Relaxed structures: GaAlP2

A uniaxial stress strained GaAlP2 along [11-20]. Positive strain is tensile. The atoms and the rest of the lattice relaxed, so that the only stress is the imposed one.

GaAlP2 (P3m1), relaxed in PBE+D3(BJ) (VASP):
{"group": "P3m1", "cell": {"a": 3.842, "c": 6.327}, "sites": [["Al", "1a", 0, 0, 0.4997], ["Ga", "1c", "2/3", "1/3", 0.0012], ["P", "1a", 0, 0, 0.8738], ["P", "1c", "2/3", "1/3", 0.3753]]}

GaAlP2 (P3m1), -1% uniaxial strain along [11-20], relaxed in PBEsol (our DFT code):
{"group": "Cm", "cell": {"a": 6.686, "b": 3.809, "c": 6.343, "beta": 90.01}, "sites": [["Al", "2a", 0.4998, 0.5, 0.4999], ["Ga", "2a", 0.3336, 0, 0.9987], ["P", "2a", 0.0017, 0, 0.1253], ["P", "2a", 0.3316, 0, 0.6261]]}

GaAlP2 (P3m1), -1% uniaxial strain along [11-20], relaxed in r2SCAN (our DFT code):
{"group": "Cm", "cell": {"a": 6.698, "b": 3.816, "c": 6.357, "beta": 90.01}, "sites": [["Al", "2a", 0.4999, 0.5, 0.5], ["Ga", "2a", 0.3335, 0, 0.9985], ["P", "2a", 0.0015, 0, 0.1257], ["P", "2a", 0.3317, 0, 0.6257]]}

GaAlP2 (P3m1), -2% uniaxial strain along [11-20], relaxed in PBEsol (our DFT code):
{"group": "Cm", "cell": {"a": 6.707, "b": 3.771, "c": 6.353, "beta": 90.02}, "sites": [["Al", "2a", 0.4997, 0.5, 0.4995], ["Ga", "2a", 0.3337, 0, 0.9983], ["P", "2a", 0.0033, 0, 0.1257], ["P", "2a", 0.3299, 0, 0.6265]]}

GaAlP2 (P3m1), -2% uniaxial strain along [11-20], relaxed in r2SCAN (our DFT code):
{"group": "Cm", "cell": {"a": 6.718, "b": 3.778, "c": 6.366, "beta": 90.02}, "sites": [["Al", "2a", 0.4998, 0.5, 0.4996], ["Ga", "2a", 0.3336, 0, 0.9982], ["P", "2a", 0.0031, 0, 0.126], ["P", "2a", 0.3302, 0, 0.6261]]}

GaAlP2 (P3m1), -3% uniaxial strain along [11-20], relaxed in PBEsol (our DFT code):
{"group": "Cm", "cell": {"a": 6.728, "b": 3.732, "c": 6.362, "beta": 90.03}, "sites": [["Al", "2a", 0.4996, 0.5, 0.4991], ["Ga", "2a", 0.3339, 0, 0.9979], ["P", "2a", 0.0049, 0, 0.126], ["P", "2a", 0.3283, 0, 0.627]]}

GaAlP2 (P3m1), -3% uniaxial strain along [11-20], relaxed in PBE+D3(BJ) (VASP):
{"group": "Cm", "cell": {"a": 6.718, "b": 3.726, "c": 6.354, "beta": 90.03}, "sites": [["Al", "2a", 0.4995, 0.5, 0.4991], ["Ga", "2a", 0.3339, 0, 0.9977], ["P", "2a", 0.0051, 0, 0.1271], ["P", "2a", 0.3281, 0, 0.626]]}

GaAlP2 (P3m1), -3% uniaxial strain along [11-20], relaxed in r2SCAN (our DFT code):
{"group": "Cm", "cell": {"a": 6.738, "b": 3.739, "c": 6.375, "beta": 90.03}, "sites": [["Al", "2a", 0.4998, 0.5, 0.4993], ["Ga", "2a", 0.3337, 0, 0.9979], ["P", "2a", 0.0045, 0, 0.1263], ["P", "2a", 0.3287, 0, 0.6266]]}

GaAlP2 (P3m1), -3% uniaxial strain along [11-20], other dimensions held, relaxed in PBEsol (our DFT code):
{"group": "Cm", "cell": {"a": 6.664, "b": 3.732, "c": 6.333, "beta": 90.0}, "sites": [["Al", "2a", 0.4996, 0.5, 0.4989], ["Ga", "2a", 0.3339, 0, 0.9979], ["P", "2a", 0.004, 0, 0.126], ["P", "2a", 0.3292, 0, 0.6272]]}

GaAlP2 (P3m1), -3% uniaxial strain along [11-20], other dimensions held, relaxed in r2SCAN (our DFT code):
{"group": "Cm", "cell": {"a": 6.677, "b": 3.739, "c": 6.349, "beta": 90.0}, "sites": [["Al", "2a", 0.4998, 0.5, 0.4991], ["Ga", "2a", 0.3337, 0, 0.9978], ["P", "2a", 0.0037, 0, 0.1264], ["P", "2a", 0.3295, 0, 0.6267]]}
